Computed properties of Mg2YIn3 (Cmmm)

The starting structure is a calculated one from the Alexandria database (agm005821696).

PBEsol: plane-wave DFT (VASP), gave the structure
MACE-MPA-0: machine-learned potential, relaxed for itself
r2SCAN: meta-GGA DFT (VASP), relaxed for itself

Computing times, on virtual CPUs of a shared Intel Xeon server
Method | k-points | One run
PBEsol (VASP) | 9×9×9 | 54 s on 16 CPUs
r2SCAN (VASP) | 9×9×9 | 1.9 min on 16 CPUs
MACE-MPA-0 | n/a | under 1 s on 1 CPU
One run is the wall time to compute the 6-atom cell from scratch, at fixed geometry with those k-points, plus any analysis of its bands, orbitals and charges, which differs between methods.

The density of states is a broadened average over interpolated bands, and can be 20% or more from the value at the Fermi level itself.

data_Mg2YIn3
_symmetry_space_group_name_H-M 'Cmmm'
_symmetry_Int_Tables_number 65
_cell_length_a 4.523
_cell_length_b 13.814
_cell_length_c 4.411
_cell_angle_alpha 90
_cell_angle_beta 90
_cell_angle_gamma 90
loop_
_atom_site_label
_atom_site_fract_x
_atom_site_fract_y
_atom_site_fract_z
Mg1 0 0.3279 0
Y1 0 0 0
In1 0 0.5 0.5
In2 0 0.1696 0.5

At 0 K, MACE-MPA-0 finds no imaginary vibration in a supercell of 12 atoms.

Property | Method and value
Formation energy (eV/atom) | PBEsol gives −0.346, MACE-MPA-0 gives −0.294
Volume per atom (Å³) | PBEsol gives 22.97, MACE-MPA-0 gives 24.08, r2SCAN gives 23.52
Bulk modulus (GPa) | MACE-MPA-0 gives 49
Density of states at E_F (states/eV per atom) | PBEsol gives 0.42, r2SCAN gives 0.39

It has no band gap in PBEsol, and the states at the Fermi level are mainly Y d and In p.